Crystal record: Rh2CoCu3Ni2 (Fmm2)

This crystal was derived from RhCo2Ni (Pmm2; itself made from Co by substitution) by replacing 75% of the Co by Cu in an ordered pattern.

Method
We optimised the atoms and lattice with plane-wave PBE, keeping the symmetry. For comparison we relaxed it with the machine-learned potential PET-OMat-S.

Computing times, on virtual CPUs of a shared Intel Xeon (Granite Rapids) server
Method | k-points | One run
PBE | 9×9×9 | 2.1 min on 8 CPUs
PET-OMat-S | n/a | under 1 s on 1 CPU
One run is the wall time to compute the 8-atom cell from scratch, at fixed geometry with those k-points, plus any analysis of its bands, orbitals and charges, which differs between methods.

The density of states is a broadened average over interpolated bands, and can be 20% or more from the value at the Fermi level itself. Bulk Rh2CoCu3Ni2 was computed with parallel spins. At its relaxed geometry under PBE, the lower of two antiparallel starts ends within 15 meV per magnetic atom, so the true order is left open.

Structure
{"space_group": "Fmm2 (No. 42)", "abc_angstrom": [5.254, 8.445, 8.844], "angles": [90, 90, 90], "sites": [["Cu", "4a", 0, 0, 0.4128], ["Co", "4a", 0, 0, 0.9146], ["Cu", "8b", 0.25, 0.25, 0.3388], ["Ni", "8c", 0, 0.2461, 0.0857], ["Rh", "8d", 0.2523, 0, 0.1618]]}

Properties
Property | Method and value
Formation energy (eV/atom) | PBE gives 0.088, PET-OMat-S gives 0.085
Spin moment per atom (μB) | PBE gives 0.47
Volume per atom (Å³) | PBE gives 12.26, PET-OMat-S gives 12.15
Bulk modulus (GPa) | PET-OMat-S gives 166
Density of states within 0.4 eV of E_F (states/eV per atom) | PBE gives 1.22

It has no band gap in PBE, and the states at the Fermi level are mainly Ni d, Rh d and Co d.

Stability
At 0 K, PET-OMat-S finds no imaginary vibration in a supercell of 64 atoms. In PBE it is unstable against its elements.